Computed properties of In2MnAlO6 (P-3m1)

In2MnAlO6 was modelled from InMnO3 (P63/mmc) by making a 2 + 2 superlattice of Mn and Al (0001) planes (on the ordered crystal's own axes).

Method
GPAW relaxed the cell in PBEsol, with GPAW's PBE PAW data sets, plane waves to 800 eV, Gaussian smearing of 0.1 eV. A copy was also relaxed with the machine-learned potential MACE-MPA-0.

Computing times, on virtual CPUs of a shared server
Method | k-points | One run
PBEsol (GPAW) | 11×11×2 | 14 min on 8 CPUs
r2SCAN (VASP) | 11×11×2 | not given
MACE-MPA-0 | n/a | 1.2 s on 1 CPU
One run is the wall time to compute the 20-atom cell from scratch, at fixed geometry with those k-points, plus any analysis of its bands, orbitals and charges, which differs between methods.

PBEsol often misses the gap of magnetic compounds like this one. The formation energy's elemental references include antiferromagnetic fcc Mn. Bulk In2MnAlO6 (2 + 2 superlattice) was computed with parallel spins. At its relaxed geometry under PBEsol, one antiparallel start ends within 15 meV per magnetic atom, so the true order is left open.

Structure
The crystal is trigonal (P-3m1). Its primitive cell in extended XYZ format, in Å:
20
Lattice="3.315 0 0 -1.6575 2.8709 0 0 0 23.6368" pbc="T T T"
O 0 1.914 4.854
O 0 1.914 16.683
O 1.658 0.957 6.964
O 1.658 0.957 18.772
O 1.658 0.957 10.721
O 1.658 0.957 22.635
O 0 1.914 1.097
O 0 1.914 12.821
O 0 0 2.974
O 0 0 14.753
O 0 0 8.844
O 0 0 20.703
Al 0 1.914 2.977
Al 1.658 0.957 8.841
Mn 0 1.914 14.751
Mn 1.658 0.957 20.705
In 0 0 5.909
In 0 0 17.728
In 0 0 0.046
In 0 0 11.773

Properties
Formation energy (eV/atom): PBEsol gives −1.965
Spin moment per atom (μB): PBEsol gives 0.37
Volume per atom (Å³): PBEsol gives 11.25, MACE-MPA-0 gives 11.73
Bulk modulus (GPa): MACE-MPA-0 gives 169

It has no band gap in PBEsol, and the states at the Fermi level are mainly Mn d.

Stability
At 0 K, MACE-MPA-0 finds no imaginary vibration in a supercell of 80 atoms.